Relaxed structures: In4Te2SeS

Sheets with different numbers of (001) layers were taken from layered In4Te2SeS, stacked as in the bulk. Indices refer to the conventional cell of the ordered crystal (Pm). On the hexagonal axes of the simpler crystal in which S and Se aren't told apart, (001) is of the type {0001}. Each sheet stands free in vacuum, and its atoms and in-plane lattice relaxed.

A sheet of In4Te2SeS (Pm), 1 layer, relaxed in PBE+D3(BJ) (GPAW):
8
Lattice="4.1215 0 0 0 7.1285 0 0 0 18.4943" pbc="T T F"
Se 2.061 3.56 6.477
S 0 7.123 6.653
In 0 2.345 7.71
In 2.061 5.962 7.71
In 0 2.369 10.493
In 2.061 5.944 10.496
Te 2.061 3.562 11.989
Te 0 7.125 12.002

A sheet of In4Te2SeS (Pm), 2 layers, relaxed in PBE+D3(BJ) (GPAW):
16
Lattice="4.125 0 0 0 7.1343 0 0 0 26.9064" pbc="T T F"
Se 2.062 3.56 6.461
S 0 7.125 6.651
In 0 2.347 7.692
In 2.062 5.959 7.701
In 0 2.378 10.475
In 2.062 5.937 10.487
Te 0 0.001 11.975
Te 2.062 3.554 11.982
Se 2.062 5.938 14.923
S 0 2.371 15.066
In 2.062 1.217 16.13
In 0 4.714 16.14
In 2.062 1.201 18.917
In 0 4.741 18.92
Te 0 2.37 20.433
Te 2.062 5.947 20.403
